Relaxed structures: MnFe2Ni

Films of MnFe2Ni with (110) faces were cut to different thicknesses. Each has the bulk's composition, and bare surfaces. Indices refer to the conventional cell of the ordered crystal (Pmmm). On the tetragonal axes of the simpler crystal in which Mn and Ni aren't told apart, (110) is of the type {101}. The in-plane lattice was held at the bulk's, and all atoms relaxed.

MnFe2Ni (Pmmm), spin-polarized, relaxed in PBE (GPAW) (doubtful):
{"group": "Pmmm", "cell": {"a": 2.502, "b": 3.612, "c": 4.997}, "sites": [["Fe", "2q", 0, 0, 0.2481], ["Mn", "1h", 0.5, 0.5, 0.5], ["Ni", "1f", 0.5, 0.5, 0]]}

The (110) surface of MnFe2Ni (Pmmm), 4.1 Å film, spin-polarized, relaxed in PBE (GPAW):
8
Lattice="4.9967 0 0 0 4.3936 0 0 0 15.0566" pbc="T T F"
Mn 2.498 1.163 5.823
Ni 0 1.163 6.275
Fe 1.306 3.359 6.785
Fe 3.691 3.359 6.785
Fe 1.306 1.154 8.272
Fe 3.691 1.154 8.272
Ni 0 3.351 8.781
Mn 2.498 3.35 9.234
